Relaxed structures from a DFT study of Sb on Ga's site in GaN (P63mc)

They can include metastable forms, forms that only their symmetry keeps from distorting, and reference structures, such as a clean host or a free molecule. Many lattices were held, and may come from another functional.

A supercell with the defect (35 Ga, 36 N and 1 Sb atoms, charge +2), relaxed in r2SCAN:
72
Lattice="9.567 0 0 4.7835 8.2853 0 0 0 10.3854" pbc="T T T"
Ga 3.25 1.866 0.018
Ga 6.323 1.866 0.018
Ga 4.786 4.605 0.003
Ga 7.927 4.645 0.018
Ga 11.212 4.645 0.018
Ga 6.39 7.305 0.018
Ga 12.749 7.305 0.018
Ga 9.57 7.367 0.012
N 3.185 1.84 1.956
N 6.377 1.84 1.956
N 9.564 1.838 1.995
N 4.781 4.6 1.951
N 7.969 4.599 1.957
N 11.16 4.599 1.957
N 6.373 7.362 1.956
N 9.564 7.362 1.957
N 12.755 7.362 1.956
Ga 1.645 0.887 2.64
Ga 4.781 0.912 2.609
Ga 7.916 0.887 2.64
Ga 3.194 3.684 2.61
Ga 6.368 3.684 2.61
Ga 9.564 3.741 2.64
Ga 4.781 6.433 2.61
Ga 7.975 6.445 2.609
Ga 11.153 6.445 2.609
N 1.598 0.923 4.568
N 4.786 0.922 4.553
N 7.975 0.923 4.568
N 3.194 3.686 4.554
N 6.379 3.686 4.554
N 9.57 3.685 4.568
N 4.786 6.444 4.554
N 7.976 6.447 4.553
N 11.163 6.447 4.553
Ga 9.57 1.844 5.188
Ga 3.203 1.851 5.19
Ga 6.369 1.851 5.19
Ga 4.786 4.605 5.195
Ga 7.963 4.612 5.19
Ga 11.176 4.612 5.19
Ga 6.38 7.353 5.19
Ga 9.57 7.367 5.192
Ga 12.759 7.353 5.19
N 3.193 1.843 7.148
N 6.369 1.843 7.148
N 7.963 4.604 7.148
N 11.166 4.604 7.148
N 6.375 7.354 7.148
N 9.564 7.362 7.147
N 12.754 7.354 7.148
N 9.564 1.839 7.169
N 4.781 4.6 7.152
Ga 1.613 0.906 7.705
Ga 7.949 0.906 7.705
Ga 9.564 3.704 7.705
Ga 4.781 0.913 7.774
Ga 3.191 3.683 7.78
Ga 6.37 3.683 7.78
Ga 4.781 6.436 7.78
Ga 7.975 6.445 7.774
Ga 11.154 6.445 7.774
N 1.635 0.901 9.724
N 4.786 0.914 9.736
N 7.938 0.901 9.724
N 3.189 3.683 9.743
N 6.384 3.683 9.743
N 9.57 3.728 9.724
N 4.786 6.449 9.743
N 7.983 6.451 9.736
N 11.156 6.451 9.736
Sb 9.569 1.844 10.376

A supercell with the defect (95 Ga, 96 N and 1 Sb atoms, charge +2), relaxed in r2SCAN:
192
Lattice="12.756 0 0 6.378 11.047 0 0 0 15.5782" pbc="T T T"
Ga 6.379 1.843 -0.001
Ga 3.262 1.864 0.017
Ga 9.496 1.865 0.017
Ga 4.796 4.61 0.001
Ga 7.96 4.61 0.001
Ga 11.106 4.655 0.017
Ga 14.406 4.655 0.017
Ga 6.378 7.35 0.001
Ga 9.566 7.364 0
Ga 12.757 7.375 0.004
Ga 15.947 7.365 0
Ga 7.989 10.053 0.017
Ga 11.171 10.122 0.004
Ga 14.343 10.123 0.004
Ga 17.525 10.054 0.017
N 3.188 1.842 1.957
N 6.377 1.841 1.952
N 9.567 1.842 1.957
N 12.756 1.841 1.991
N 4.781 4.601 1.953
N 7.973 4.601 1.953
N 11.159 4.601 1.957
N 14.351 4.601 1.957
N 6.377 7.365 1.953
N 9.565 7.363 1.952
N 12.755 7.363 1.956
N 15.946 7.363 1.952
N 7.97 10.124 1.957
N 11.16 10.126 1.956
N 14.351 10.126 1.956
N 17.541 10.125 1.957
Ga 1.65 0.887 2.643
Ga 4.796 0.915 2.608
Ga 7.959 0.915 2.608
Ga 11.105 0.887 2.642
Ga 3.198 3.687 2.615
Ga 6.377 3.683 2.602
Ga 9.557 3.687 2.615
Ga 12.755 3.747 2.642
Ga 4.784 6.442 2.602
Ga 7.971 6.442 2.602
Ga 11.159 6.457 2.609
Ga 14.352 6.457 2.608
Ga 6.378 9.193 2.615
Ga 9.577 9.196 2.609
Ga 12.756 9.205 2.603
Ga 15.934 9.196 2.608
N 1.594 0.921 4.564
N 4.783 0.921 4.555
N 7.975 0.921 4.555
N 11.164 0.921 4.564
N 3.189 3.682 4.558
N 6.379 3.682 4.552
N 9.569 3.682 4.559
N 12.757 3.681 4.564
N 4.784 6.444 4.552
N 7.974 6.444 4.552
N 11.163 6.443 4.555
N 14.351 6.443 4.555
N 6.379 9.207 4.559
N 9.567 9.207 4.555
N 12.757 9.206 4.553
N 15.947 9.207 4.555
Ga 3.198 1.845 5.209
Ga 6.379 1.844 5.199
Ga 9.56 1.845 5.209
Ga 12.757 1.841 5.213
Ga 4.788 4.605 5.198
Ga 7.97 4.605 5.198
Ga 11.155 4.608 5.209
Ga 14.358 4.608 5.209
Ga 6.379 7.36 5.199
Ga 9.566 7.364 5.199
Ga 12.757 7.367 5.199
Ga 15.948 7.364 5.199
Ga 7.974 10.118 5.209
Ga 11.164 10.126 5.199
Ga 14.35 10.126 5.199
Ga 17.54 10.118 5.209
N 4.783 4.603 7.15
N 7.971 4.603 7.15
N 3.188 1.84 7.157
N 6.377 1.841 7.15
N 9.567 1.84 7.157
N 12.755 1.841 7.16
N 11.161 4.602 7.157
N 14.349 4.602 7.157
N 6.377 7.363 7.15
N 9.566 7.364 7.15
N 12.755 7.364 7.15
N 15.945 7.364 7.15
N 7.972 10.126 7.157
N 11.161 10.126 7.15
N 14.35 10.126 7.15
N 17.539 10.126 7.157
Ga 1.596 0.919 7.794
Ga 4.786 0.918 7.789
Ga 7.969 0.918 7.789
Ga 11.158 0.919 7.794
Ga 3.192 3.684 7.789
Ga 6.377 3.682 7.789
Ga 9.563 3.684 7.789
Ga 12.755 3.685 7.794
Ga 4.783 6.443 7.789
Ga 7.971 6.443 7.789
Ga 11.161 6.448 7.789
Ga 14.35 6.448 7.789
Ga 6.377 9.201 7.79
Ga 9.57 9.203 7.789
Ga 12.756 9.206 7.788
Ga 15.941 9.203 7.789
N 4.787 0.92 9.745
N 7.971 0.92 9.745
N 3.192 3.685 9.746
N 6.378 3.683 9.746
N 9.564 3.685 9.746
N 4.784 6.445 9.746
N 7.973 6.445 9.746
N 11.162 6.448 9.745
N 14.351 6.448 9.745
N 6.379 9.203 9.746
N 9.57 9.205 9.745
N 12.757 9.207 9.744
N 15.943 9.205 9.745
N 1.597 0.92 9.757
N 11.161 0.921 9.757
N 12.756 3.685 9.757
Ga 3.2 1.846 10.369
Ga 6.379 1.844 10.378
Ga 9.557 1.846 10.369
Ga 12.756 1.842 10.364
Ga 4.788 4.606 10.38
Ga 7.969 4.606 10.38
Ga 11.153 4.611 10.369
Ga 14.359 4.611 10.369
Ga 6.378 7.361 10.38
Ga 9.566 7.365 10.378
Ga 12.756 7.368 10.378
Ga 15.947 7.365 10.378
Ga 7.975 10.116 10.369
Ga 11.164 10.126 10.378
Ga 14.349 10.126 10.378
Ga 17.538 10.116 10.369
N 3.197 1.845 12.338
N 6.377 1.843 12.339
N 9.557 1.845 12.338
N 4.783 4.603 12.341
N 7.97 4.603 12.341
N 11.152 4.609 12.338
N 14.357 4.608 12.338
N 6.377 7.363 12.341
N 9.564 7.363 12.339
N 12.755 7.365 12.339
N 15.946 7.363 12.339
N 7.973 10.116 12.338
N 11.161 10.125 12.339
N 14.349 10.126 12.339
N 17.538 10.116 12.338
N 12.755 1.841 12.363
Ga 1.618 0.906 12.892
Ga 11.137 0.907 12.892
Ga 12.755 3.71 12.892
Ga 4.793 0.915 12.968
Ga 7.962 0.916 12.968
Ga 3.196 3.687 12.969
Ga 6.377 3.683 12.974
Ga 9.558 3.687 12.969
Ga 4.783 6.443 12.974
Ga 7.971 6.443 12.974
Ga 11.159 6.455 12.967
Ga 14.35 6.455 12.968
Ga 6.377 9.196 12.969
Ga 9.575 9.199 12.967
Ga 12.755 9.206 12.974
Ga 15.935 9.199 12.968
N 1.635 0.896 14.917
N 4.79 0.914 14.93
N 7.968 0.914 14.93
N 11.124 0.899 14.917
N 3.187 3.681 14.935
N 6.378 3.68 14.934
N 9.569 3.682 14.935
N 12.755 3.73 14.917
N 4.781 6.446 14.934
N 7.975 6.446 14.934
N 11.166 6.453 14.93
N 14.348 6.453 14.93
N 6.379 9.208 14.935
N 9.577 9.205 14.93
N 12.757 9.207 14.934
N 15.937 9.206 14.93
Sb 12.757 1.843 15.563

A supercell with the defect (35 Ga, 36 N and 1 Sb atoms, charge +2), relaxed in HSE06 with r2SCAN's correction to the forces for the k-mesh:
72
Lattice="9.5511 0 0 4.7755 8.2715 0 0 0 10.3603" pbc="T T T"
Ga 3.244 1.863 0.018
Ga 6.312 1.863 0.017
Ga 4.778 4.598 0.002
Ga 7.913 4.636 0.017
Ga 11.194 4.636 0.018
Ga 6.379 7.293 0.017
Ga 12.728 7.293 0.017
Ga 9.553 7.355 0.011
N 4.773 4.593 1.948
N 3.18 1.837 1.952
N 6.366 1.837 1.952
N 9.548 1.836 1.98
N 7.956 4.591 1.952
N 11.141 4.591 1.952
N 9.548 7.35 1.953
N 6.363 7.35 1.952
N 12.734 7.35 1.952
Ga 1.643 0.886 2.631
Ga 4.773 0.91 2.602
Ga 7.903 0.886 2.631
Ga 3.189 3.678 2.603
Ga 6.358 3.678 2.603
Ga 9.549 3.736 2.631
Ga 4.773 6.423 2.603
Ga 7.962 6.434 2.601
Ga 11.135 6.434 2.602
N 4.778 0.921 4.543
N 3.188 3.679 4.544
N 6.369 3.679 4.544
N 4.778 6.434 4.544
N 7.962 6.436 4.542
N 11.145 6.436 4.543
N 1.594 0.921 4.556
N 7.962 0.921 4.556
N 9.554 3.678 4.556
Ga 3.197 1.848 5.177
Ga 6.359 1.848 5.177
Ga 9.553 1.84 5.173
Ga 4.778 4.597 5.182
Ga 7.949 4.603 5.176
Ga 11.157 4.603 5.176
Ga 6.369 7.341 5.176
Ga 12.738 7.341 5.177
Ga 9.553 7.355 5.179
N 3.187 1.839 7.132
N 6.359 1.839 7.132
N 4.773 4.593 7.135
N 7.951 4.596 7.132
N 11.146 4.596 7.132
N 6.364 7.343 7.132
N 9.548 7.35 7.131
N 12.732 7.343 7.132
N 9.548 1.835 7.153
Ga 1.61 0.905 7.687
Ga 7.937 0.905 7.687
Ga 9.549 3.697 7.687
Ga 4.773 0.911 7.754
Ga 3.186 3.677 7.76
Ga 6.36 3.677 7.76
Ga 4.773 6.426 7.76
Ga 7.962 6.434 7.755
Ga 11.136 6.434 7.755
N 1.625 0.905 9.706
N 4.778 0.913 9.714
N 7.932 0.904 9.706
N 3.184 3.677 9.721
N 6.373 3.677 9.721
N 9.554 3.713 9.706
N 4.778 6.439 9.721
N 7.969 6.44 9.715
N 11.139 6.44 9.714
Sb 9.553 1.84 10.35

A supercell with the defect (35 Ga, 36 N and 1 Sb atoms, charge +2), relaxed in PBEsol with r2SCAN's correction to the forces for the k-mesh:
72
Lattice="9.5416 0 0 4.7708 8.2633 0 0 0 10.3637" pbc="T T T"
Ga 3.242 1.861 0.019
Ga 6.305 1.862 0.019
Ga 4.773 4.593 0.003
Ga 7.904 4.634 0.019
Ga 11.184 4.634 0.019
Ga 6.373 7.285 0.019
Ga 9.545 7.348 0.012
Ga 12.715 7.285 0.019
N 4.768 4.588 1.947
N 3.177 1.835 1.952
N 6.359 1.836 1.952
N 9.539 1.834 2.001
N 7.947 4.586 1.952
N 11.13 4.586 1.952
N 6.356 7.342 1.952
N 9.539 7.342 1.952
N 12.721 7.342 1.952
Ga 1.642 0.884 2.635
Ga 4.768 0.909 2.604
Ga 7.894 0.884 2.635
Ga 3.185 3.674 2.605
Ga 6.351 3.675 2.605
Ga 9.539 3.733 2.635
Ga 4.768 6.416 2.605
Ga 7.954 6.428 2.604
Ga 11.123 6.428 2.604
N 4.774 0.919 4.543
N 3.185 3.676 4.544
N 6.362 3.676 4.544
N 4.774 6.427 4.544
N 7.955 6.43 4.543
N 11.134 6.43 4.543
N 1.594 0.92 4.559
N 7.954 0.92 4.559
N 9.545 3.676 4.559
Ga 3.195 1.846 5.179
Ga 6.352 1.847 5.179
Ga 9.544 1.839 5.177
Ga 4.773 4.593 5.185
Ga 7.941 4.599 5.179
Ga 11.147 4.599 5.179
Ga 6.363 7.334 5.179
Ga 9.544 7.348 5.182
Ga 12.726 7.334 5.179
N 3.185 1.838 7.132
N 6.351 1.838 7.132
N 4.768 4.588 7.136
N 7.941 4.592 7.132
N 11.137 4.592 7.132
N 6.358 7.333 7.132
N 9.539 7.342 7.132
N 12.72 7.333 7.132
N 9.539 1.833 7.156
Ga 1.609 0.903 7.689
Ga 7.927 0.903 7.689
Ga 9.539 3.695 7.689
Ga 4.768 0.91 7.758
Ga 3.182 3.673 7.764
Ga 6.353 3.673 7.764
Ga 4.768 6.419 7.764
Ga 7.953 6.427 7.758
Ga 11.124 6.427 7.758
N 1.641 0.893 9.7
N 4.774 0.911 9.715
N 7.908 0.894 9.7
N 3.181 3.673 9.722
N 6.367 3.674 9.722
N 9.544 3.731 9.699
N 4.774 6.432 9.721
N 7.963 6.435 9.715
N 11.127 6.435 9.715
Sb 9.545 1.84 10.353
